Relaxed structures: FeCo6P4

In FeCo6P4, one Co atom in 18 (4-fold site) was replaced by Ni or Pt. All runs used one cell of 33 atoms, in which the atoms and the lattice relaxed.

FeCo6P4 (P-6m2), spin-polarized, not the ground state, relaxed in r2SCAN:
{"group": "P-6m2", "cell": {"a": 6.49, "c": 3.282}, "sites": [["Co", "3j", 0.0713, 0.5356, 0], ["Co", "3k", 0.3901, 0.195, 0.5], ["Fe", "1a", 0, 0, 0], ["P", "1e", "2/3", "1/3", 0], ["P", "3k", 0.1837, 0.3675, 0.5]]}

Ni substituting for Co (4-fold site) in FeCo6P4 (P-6m2), 1 in 18, spin-polarized, not the ground state, relaxed in r2SCAN:
33
Lattice="3.2734 -5.6275 3.2728 3.2373 5.6072 3.2738 -6.5102 0.0211 3.2728" pbc="T T T"
Co -1.27 -3.004 3.273
Co 1.293 -3.01 3.28
P -3.248 -1.863 3.273
Fe -6.496 0.013 3.273
Fe 0.003 0.009 3.285
Co -3.263 0.415 3.27
Co 3.242 0.386 3.281
Co 1.977 2.61 3.278
P 0.016 3.733 3.289
P -1.459 -4.595 4.891
P 1.477 -4.581 4.912
Co -3.25 -3.426 4.904
Co 3.273 -3.432 4.91
P -0.017 -2.046 4.909
Co -4.583 -1.091 4.909
Co -1.91 -1.076 4.905
Ni 1.923 -1.11 4.91
Co 4.609 -1.118 4.91
P -4.73 1.037 4.929
P -1.811 1.046 4.91
P 1.764 1.039 4.91
P 4.707 1.013 4.907
Co -0.022 2.193 4.914
P -3.263 3.578 4.891
P 3.251 3.562 4.929
Co -1.346 4.515 4.911
Co 1.342 4.529 4.915
Co -1.271 -3.016 6.541
Co 1.288 -3 6.539
P -3.224 -1.879 6.531
Fe -0.006 -0.006 6.534
Co 3.254 0.385 6.54
Co -1.991 2.619 6.55

Ni substituting for Co (4-fold site) in FeCo6P4 (P-6m2), 1 in 18, spin-polarized, not the ground state, relaxed in PBEsol:
33
Lattice="3.2491 -5.6004 3.2492 3.2251 5.586 3.2483 -6.4746 0.0136 3.2492" pbc="T T T"
Co -1.269 -2.992 3.249
P -3.234 -1.857 3.249
Fe -6.472 0.012 3.249
Co -3.242 0.41 3.245
Co 1.285 -2.992 3.257
Fe 0.023 0.026 3.261
Co 3.225 0.386 3.259
Co 1.963 2.591 3.252
P 0.015 3.718 3.262
P -1.46 -4.579 4.864
P 1.472 -4.567 4.872
Co -3.233 -3.407 4.866
Co 3.251 -3.405 4.875
P -0.021 -2.056 4.867
Co -4.557 -1.092 4.879
Co -1.905 -1.08 4.867
Ni 1.9 -1.097 4.873
Co 4.573 -1.114 4.872
P -4.706 1.026 4.874
P -1.799 1.038 4.873
P 1.769 1.045 4.88
P 4.691 1.008 4.875
Co -0.017 2.189 4.879
P -3.242 3.562 4.873
P 3.235 3.553 4.883
Co -1.333 4.492 4.868
Co 1.333 4.503 4.88
Co -1.263 -2.996 6.495
Co 1.278 -2.987 6.488
P -3.213 -1.873 6.485
Fe -0.012 -0.033 6.486
Co 3.234 0.382 6.49
Co -1.976 2.602 6.502

Pt substituting for Co (4-fold site) in FeCo6P4 (P-6m2), 1 in 18, spin-polarized, not the ground state, relaxed in r2SCAN:
33
Lattice="3.2437 -5.6746 3.2858 3.2906 5.6995 3.2821 -6.5362 -0.0281 3.2858" pbc="T T T"
Co 1.265 -3.056 3.271
Co -1.317 -3.042 3.286
P -3.29 -1.902 3.286
Fe -6.425 -0.092 3.286
Fe -0.126 0.083 3.256
Co -3.269 0.377 3.28
Co -1.956 2.575 3.283
Co 2.02 2.652 3.265
P 0.064 3.754 3.317
P -1.533 -4.697 4.924
P 1.517 -4.673 4.888
Co -3.275 -3.47 4.924
Co 3.277 -3.43 4.921
P -0.123 -2.288 4.936
Co -1.906 -1.112 4.919
Co 4.607 -1.126 4.933
Pt 1.733 -1.003 4.927
P -4.75 0.995 4.94
P -1.839 1.06 4.927
P 1.918 1.247 4.918
Co 0.008 2.204 4.934
P -3.238 3.614 4.914
P 3.299 3.673 4.93
Co -1.321 4.549 4.893
Co 1.365 4.568 4.93
Co -4.602 -1.133 4.961
P 4.804 1.02 4.966
P -3.221 -1.936 6.537
Co -1.288 -3.078 6.589
Fe -0.137 0.064 6.598
Co -3.21 0.403 6.57
Co 3.277 0.429 6.583
Co -1.963 2.639 6.574

Pt substituting for Co (4-fold site) in FeCo6P4 (P-6m2), 1 in 18, spin-polarized, not the ground state, relaxed in PBEsol:
33
Lattice="3.2061 -5.6483 3.2552 3.288 5.695 3.2541 -6.4946 -0.0476 3.2552" pbc="T T T"
Co 1.26 -3.052 3.244
Fe -0.191 0.153 3.221
Co -3.254 0.354 3.242
Co 2.023 2.655 3.228
Co -1.312 -3.04 3.255
P -3.283 -1.902 3.255
Fe -6.394 -0.106 3.255
Co -1.919 2.536 3.25
P 0.075 3.746 3.277
P 1.483 -4.655 4.845
Co -1.307 4.533 4.829
P -1.525 -4.686 4.871
Co -3.259 -3.471 4.885
Co 3.252 -3.412 4.868
P -0.129 -2.272 4.893
Co -4.579 -1.135 4.935
Co -1.924 -1.148 4.869
Co 4.581 -1.111 4.896
Pt 1.713 -0.99 4.882
P -4.688 0.987 4.899
P -1.752 1.011 4.882
P 4.772 1.042 4.919
P 1.902 1.246 4.871
Co 0.032 2.239 4.895
P -3.199 3.565 4.866
P 3.295 3.663 4.894
Co 1.376 4.557 4.879
Co -1.288 -3.081 6.537
P -3.208 -1.939 6.487
Fe -0.228 0.088 6.543
Co -3.156 0.393 6.514
Co 3.272 0.434 6.52
Co -1.934 2.64 6.522
